Sc2CSe (R3m)

Sc2CSe was built from Ga2CSe (R3m; itself made from InP by substitution) by replacing Ga by Sc.

How was it computed?
Structure relaxed by PBE in our DFT code. Also run on that structure: G0W0@PBE (VASP). Relaxed separately: the machine-learned potential MACE-MPA-0+D3(BJ).

Computing times, on virtual CPUs of a shared Intel Xeon (Granite Rapids) server
Method | k-points | One run
PBE (our DFT code) | 8×8×8 | 30 s on 1 CPU
r2SCAN (our DFT code) | 8×8×8 | 28 s on 1 CPU
HSE06 (our DFT code) | 5×5×5 | 2.1 min on 1 CPU
G0W0@PBE (VASP) | 4×4×4 | not given
MACE-MPA-0+D3(BJ) | n/a | under 1 s on 1 CPU
One run is the wall time to compute the 4-atom cell from scratch, at fixed geometry with those k-points, plus any analysis of its bands, orbitals and charges, which differs between methods.

The G0W0@PBE gap is rough, as its k-mesh is coarse. The formation energy's elemental references include diamond-cubic C.

Where are the atoms?
data_Sc2CSe
_symmetry_space_group_name_H-M 'R3m'
_symmetry_Int_Tables_number 160
_cell_length_a 3.787
_cell_length_b 3.787
_cell_length_c 20.618
_cell_angle_alpha 90
_cell_angle_beta 90
_cell_angle_gamma 120
loop_
_atom_site_label
_atom_site_fract_x
_atom_site_fract_y
_atom_site_fract_z
C1 0 0 0.3774
Sc1 0 0 0.0151
Sc2 0 0 0.4777
Se1 0 0 0.8798

What does the calculation predict?
Property | Method and value
Band gap (eV) | PBE gives 0.77, G0W0@PBE gives 1.32
Formation energy (eV/atom) | PBE gives −0.750, MACE-MPA-0+D3(BJ) gives −0.668
Volume per atom (Å³) | PBE gives 21.34, MACE-MPA-0+D3(BJ) gives 19.68
Harmonic-mean electron mass (m_e) | PBE gives 1.165
Harmonic-mean hole mass (m_e) | PBE gives 1.03
Highest TO phonon at Γ (cm⁻¹) | PBE gives 636, MACE-MPA-0+D3(BJ) gives 560

In PBE the gap is direct; the valence edge is mainly C p and Sc d; the conduction edge is mainly Sc d.

What is known of its stability?
At 0 K, PBE finds it unstable against strain.